Relaxed structures: TaSbO5

In TaSbO5, every O atom was replaced by S or Se. Each began in the structure of TaSbO5, and the atoms and the lattice relaxed within its symmetry.

TaSbS5 (I4mm), unstable to distortion according to a learned potential, relaxed in r2SCAN (VASP):
{"group": "I4mm", "cell": {"a": 6.131, "c": 12.775}, "sites": [["S", "2a", 0, 0, 0.9683], ["S", "8c", 0.2448, 0.2448, 0.2243], ["Sb", "2a", 0, 0, 0.3348], ["Ta", "2a", 0, 0, 0.7995]]}

TaSbSe5 (I4mm), unstable to distortion according to a learned potential, relaxed in r2SCAN (VASP):
{"group": "I4mm", "cell": {"a": 6.591, "c": 15.302}, "sites": [["Sb", "2a", 0, 0, 0.1654], ["Se", "2a", 0, 0, 0.9466], ["Se", "8c", 0.2325, 0.2325, 0.2731], ["Ta", "2a", 0, 0, 0.7955]]}
